Computed properties of MgIn2S2Se2 (C2)

This crystal was derived from ZnGa2S2Se2 (C2; itself made from ZnGa2S4 by substitution) by replacing Zn by Mg, then replacing Ga by In.

How was it computed?
We optimised the atoms and lattice with plane-wave PBEsol in VASP, keeping the symmetry. We then ran the hybrid PBE0@PBE (GPAW) on the result. For comparison we relaxed it with the machine-learned potential PET-OMat-S.

Computing times, on virtual CPUs of a shared server
Method | k-points | One run
PBEsol (VASP) | 5×5×7 | not given
PBE0@PBE (GPAW) | 3×3×4 | 3.3 min on 2 CPUs
PET-OMat-S | n/a | under 1 s on 1 CPU
One run is the wall time to compute the 7-atom cell from scratch, at fixed geometry with those k-points, plus any analysis of its bands, orbitals and charges, which differs between methods.

The formation energy's elemental references include the S8 molecule.

Where are the atoms?
data_MgIn2S2Se2
_symmetry_space_group_name_H-M 'C2'
_symmetry_Int_Tables_number 5
_cell_length_a 8.009
_cell_length_b 11.28
_cell_length_c 5.663
_cell_angle_alpha 90
_cell_angle_beta 133.94
_cell_angle_gamma 90
loop_
_atom_site_label
_atom_site_fract_x
_atom_site_fract_y
_atom_site_fract_z
S1 0.2421 0.3822 0.4811
Mg1 0 0.2578 0.5
In1 0 0.998 0
In2 0 0.7512 0.5
Se1 0.2257 0.6143 0.0081

Mg has 2 S at 2.46 and 2 Se at 2.59 Å; In has 2 S at 2.48 to 2.49 and 2 Se at 2.59 Å.

What is known of its stability?
At 0 K, PET-OMat-S finds no imaginary vibration in a supercell of 56 atoms.

What does the calculation predict?
Property | Method and value
Band gap (eV) | PBEsol gives 1.48, PBE0@PBE gives 3.08
Formation energy (eV/atom) | PBEsol gives −0.755, PET-OMat-S gives −0.780
Volume per atom (Å³) | PBEsol gives 26.31, PET-OMat-S gives 27.96
Bulk modulus (GPa) | PET-OMat-S gives 26
Harmonic-mean electron mass (m_e) | PBEsol gives 0.175
Harmonic-mean hole mass (m_e) | PBEsol gives 0.38

In PBEsol the gap is direct; the valence edge is mainly Se p and S p.